GdScCu4 (Pmna)

This crystal was derived from GdCu2 (Imma) by making a 2 + 2 superlattice of Gd and Sc (100) planes.

Method
The geometry is from PBEsol (420 eV cutoff) under symmetry constraints. Values from the hybrid HSE06, the machine-learned potential PET-OMat-S and r2SCAN follow a separate relaxation.

Computing times, on virtual CPUs of a shared AMD EPYC server
Method | k-points | One run
PBEsol | 5×4×4 | 1.7 min on 4 CPUs
r2SCAN | 5×4×4 | 1.7 min on 4 CPUs
HSE06 | 5×4×4 | 3.8 min on 16 CPUs
PET-OMat-S | n/a | under 1 s on 1 CPU
One run is the wall time to compute the 24-atom cell from scratch, at fixed geometry with those k-points, plus any analysis of its bands, orbitals and charges, which differs between methods.

PBEsol: This metal's shear constants change too much with the k-mesh or smearing to give. PBEsol: Without U the 4f levels lie too near the Fermi level. HSE06: An open 4f shell can settle in one of several states, which need not be the lowest. r2SCAN: Without U the 4f levels lie too near the Fermi level. HSE06 tends to make a metal's bands too wide and its moments too large, so a GGA is often nearer to measurement. The density of states is a broadened average over interpolated bands, and can be 20% or more from the value at the Fermi level itself. Bulk GdScCu4 (2 + 2 superlattice) was computed with parallel spins. At its relaxed geometry under PBEsol, the lower of two antiparallel starts ends within 15 meV per magnetic atom, so the true order is left open.

Structure
Orthorhombic, Pmna (No. 53), with a = 6.475 Å, b = 8.401 Å, c = 7.138 Å
Cu 8i (0.300, 0.121, 0.584), 8i (0.194, 0.370, 0.088)
Sc 4h (0, 0.120, 0.292)
Gd 4h (0, 0.629, 0.301)

Stability
At 0 K, PBEsol finds no imaginary vibration at the zone centre.

Properties
Property | PBEsol | HSE06 | PET-OMat-S | r2SCAN
Formation energy (eV/atom) | −0.212 | −0.177 | −0.228 | −0.200
Spin moment per atom (μB) | 1.21 | 1.25 | n/a | 1.25
Volume per atom (Å³) | 16.18 | 17.23 | 16.92 | 16.62
Bulk modulus (GPa) | 99 | n/a | 86 | n/a
Density of states within 0.4 eV of E_F (states/eV per atom) | 0.73 | 0.55 | n/a | 0.65

It has no band gap in PBEsol. It has none in HSE06 either.